Relaxed structures: Hf4PdCu

In Hf4PdCu, one Cu atom in 6 was replaced by Fe or Zn. All runs used one cell of 36 atoms, in which the atoms and the lattice relaxed.

Fe substituting for Cu in Hf4PdCu (Cmmm), 1 in 6, relaxed in r2SCAN:
{"group": "Immm", "cell": {"a": 9.028, "b": 11.11, "c": 13.551}, "sites": [["Cu", "2b", 0, 0.5, 0.5], ["Cu", "4i", 0, 0, 0.3378], ["Cu", "4j", 0, 0.5, 0.1638], ["Fe", "2a", 0, 0, 0], ["Hf", "4g", 0, 0.3358, 0], ["Hf", "4h", 0, 0.1621, 0.5], ["Hf", "8l", 0, 0.1524, 0.166], ["Hf", "8l", 0, 0.3416, 0.3311], ["Hf", "8n", 0.2474, 0.1503, 0], ["Hf", "16o", 0.2491, 0.3411, 0.1652], ["Pd", "4f", 0.2477, 0, 0.5], ["Pd", "8m", 0.249, 0.5, 0.3314]]}

Fe substituting for Cu in Hf4PdCu (Cmmm), 1 in 6, relaxed in PBEsol:
{"group": "Immm", "cell": {"a": 8.979, "b": 10.969, "c": 13.475}, "sites": [["Cu", "2b", 0, 0.5, 0.5], ["Cu", "4i", 0, 0, 0.3382], ["Cu", "4j", 0, 0.5, 0.1627], ["Fe", "2a", 0, 0, 0], ["Hf", "4g", 0, 0.3358, 0], ["Hf", "4h", 0, 0.1626, 0.5], ["Hf", "8l", 0, 0.1515, 0.166], ["Hf", "8l", 0, 0.3418, 0.3309], ["Hf", "8n", 0.2471, 0.1495, 0], ["Hf", "16o", 0.2491, 0.3407, 0.1649], ["Pd", "4f", 0.2483, 0, 0.5], ["Pd", "8m", 0.2482, 0.5, 0.3302]]}

Zn substituting for Cu in Hf4PdCu (Cmmm), 1 in 6, relaxed in r2SCAN:
{"group": "Immm", "cell": {"a": 8.977, "b": 11.316, "c": 13.496}, "sites": [["Cu", "2b", 0, 0.5, 0.5], ["Cu", "4i", 0, 0, 0.3317], ["Cu", "4j", 0, 0.5, 0.1674], ["Hf", "4g", 0, 0.3417, 0], ["Hf", "4h", 0, 0.1571, 0.5], ["Hf", "8l", 0, 0.1607, 0.1676], ["Hf", "8l", 0, 0.3415, 0.3339], ["Hf", "8n", 0.2482, 0.3407, 0.5], ["Hf", "16o", 0.2497, 0.1565, 0.3329], ["Pd", "4f", 0.249, 0.5, 0], ["Pd", "8m", 0.2481, 0, 0.1649], ["Zn", "2a", 0, 0, 0]]}

Zn substituting for Cu in Hf4PdCu (Cmmm), 1 in 6, relaxed in PBEsol:
{"group": "Immm", "cell": {"a": 8.919, "b": 11.204, "c": 13.4}, "sites": [["Cu", "2b", 0, 0.5, 0.5], ["Cu", "4i", 0, 0, 0.3316], ["Cu", "4j", 0, 0.5, 0.1673], ["Hf", "4g", 0, 0.342, 0], ["Hf", "4h", 0, 0.1568, 0.5], ["Hf", "8l", 0, 0.1607, 0.1676], ["Hf", "8l", 0, 0.3418, 0.334], ["Hf", "8n", 0.2482, 0.3404, 0.5], ["Hf", "16o", 0.2496, 0.1565, 0.3328], ["Pd", "4f", 0.2486, 0.5, 0], ["Pd", "8m", 0.2478, 0, 0.1647], ["Zn", "2a", 0, 0, 0]]}
